Relaxed structures: Ag2In3

The outermost plane of In on both faces of a (0001) film of Ag2In3 was replaced by Al, Sn or Sb. The film has 10 atoms in its cell. They relaxed, at the in-plane lattice that an earlier step gave it.

A (0001) film of Ag2In3, about 12 Å thick, relaxed in PBEsol (GPAW):
10
Lattice="4.6933 0 0 -2.3466 4.0645 0 0 0 22.9972" pbc="T T F"
In 0 2.71 6.466
Ag 2.347 1.355 7.523
In 0 0 8.474
Ag 0 2.71 9.605
In 2.347 1.355 10.561
In 0 2.71 12.436
Ag 2.347 1.355 13.392
In 0 0 14.523
Ag 0 2.71 15.475
In 2.347 1.355 16.531

A (0001) film of Ag2In3, about 12 Å thick, with Al for the outermost In, relaxed in PBEsol (GPAW):
10
Lattice="4.6933 0 0 -2.3466 4.0645 0 0 0 23.2282" pbc="T T F"
Al 0 2.71 7.009
Ag 2.347 1.355 7.327
In 0 0 8.419
Ag 0 2.71 9.758
In 2.347 1.355 10.614
In 0 2.71 12.614
Ag 2.347 1.355 13.47
In 0 0 14.81
Ag 0 2.71 15.901
Al 2.347 1.355 16.219

A (0001) film of Ag2In3, about 12 Å thick, with Sn for the outermost In, relaxed in PBEsol (GPAW):
10
Lattice="4.6933 0 0 -2.3466 4.0645 0 0 0 23.2282" pbc="T T F"
Sn 0 2.71 6.622
Ag 2.347 1.355 7.801
In 0 0 8.506
Ag 0 2.71 9.631
In 2.347 1.355 10.793
In 0 2.71 12.435
Ag 2.347 1.355 13.597
In 0 0 14.722
Ag 0 2.71 15.427
Sn 2.347 1.355 16.606

A (0001) film of Ag2In3, about 12 Å thick, with Sb for the outermost In, relaxed in PBEsol (GPAW):
10
Lattice="4.6933 0 0 -2.3466 4.0645 0 0 0 23.2282" pbc="T T F"
Sb 0 2.71 6.744
Ag 2.347 1.355 7.534
In 0 0 8.7
Ag 0 2.71 9.647
In 2.347 1.355 10.787
In 0 2.71 12.441
Ag 2.347 1.355 13.581
In 0 0 14.529
Ag 0 2.71 15.694
Sb 2.347 1.355 16.484
